Relaxed structures: WIr3

In WIr3, one W atom in 6 was replaced by Al, Ge or As. All runs used one cell of 24 atoms, in which the atoms and the lattice relaxed.

Al substituting for W in WIr3 (P63/mmc), 1 in 6, relaxed in r2SCAN (VASP):
{"group": "R32", "cell": {"a": 9.538, "c": 13.207}, "sites": [["Al", "3b", 0, 0, 0.5], ["Ir", "9d", 0, 0.8326, 0], ["Ir", "9e", 0, 0.5009, 0.5], ["Ir", "18f", 0, 0.832, 0.6672], ["Ir", "18f", 0.0015, 0.5006, 0.8333], ["W", "6c", 0, 0, 0.169], ["W", "9d", 0, 0.3338, 0]]}

Al substituting for W in WIr3 (P63/mmc), 1 in 6, relaxed in PBEsol (VASP):
{"group": "R32", "cell": {"a": 9.495, "c": 13.153}, "sites": [["Al", "3a", 0, 0, 0], ["Ir", "9d", 0, 0.5009, 0], ["Ir", "9e", 0, 0.8326, 0.5], ["Ir", "18f", 0, 0.8319, 0.8328], ["Ir", "18f", 0.0016, 0.5008, 0.3332], ["W", "6c", 0, 0, 0.3311], ["W", "9e", 0, 0.3338, 0.5]]}

Ge substituting for W in WIr3 (P63/mmc), 1 in 6, relaxed in r2SCAN (VASP):
{"group": "R32", "cell": {"a": 9.551, "c": 13.212}, "sites": [["Ge", "3a", 0, 0, 0], ["Ir", "9d", 0, 0.5011, 0], ["Ir", "9e", 0, 0.833, 0.5], ["Ir", "18f", 0.0003, 0.8321, 0.1669], ["Ir", "18f", 0.0036, 0.5013, 0.3335], ["W", "6c", 0, 0, 0.3312], ["W", "9e", 0, 0.3329, 0.5]]}

Ge substituting for W in WIr3 (P63/mmc), 1 in 6, relaxed in PBEsol (VASP):
{"group": "R32", "cell": {"a": 9.506, "c": 13.159}, "sites": [["Ge", "3b", 0, 0, 0.5], ["Ir", "9d", 0, 0.8329, 0], ["Ir", "9e", 0, 0.5011, 0.5], ["Ir", "18f", 0.0003, 0.832, 0.6669], ["Ir", "18f", 0.0035, 0.5015, 0.8334], ["W", "6c", 0, 0, 0.1687], ["W", "9d", 0, 0.3331, 0]]}

As substituting for W in WIr3 (P63/mmc), 1 in 6, relaxed in r2SCAN (VASP):
{"group": "R32", "cell": {"a": 9.55, "c": 13.274}, "sites": [["As", "3a", 0, 0, 0], ["Ir", "9d", 0, 0.501, 0], ["Ir", "9e", 0, 0.8329, 0.5], ["Ir", "18f", 0.0006, 0.8312, 0.168], ["Ir", "18f", 0.0044, 0.5022, 0.333], ["W", "6c", 0, 0, 0.3315], ["W", "9e", 0, 0.3341, 0.5]]}

As substituting for W in WIr3 (P63/mmc), 1 in 6, relaxed in PBEsol (VASP):
{"group": "R32", "cell": {"a": 9.506, "c": 13.216}, "sites": [["As", "3a", 0, 0, 0], ["Ir", "9d", 0, 0.501, 0], ["Ir", "9e", 0, 0.8329, 0.5], ["Ir", "18f", 0.0005, 0.831, 0.1681], ["Ir", "18f", 0.0041, 0.5022, 0.333], ["W", "6c", 0, 0, 0.3316], ["W", "9e", 0, 0.3343, 0.5]]}
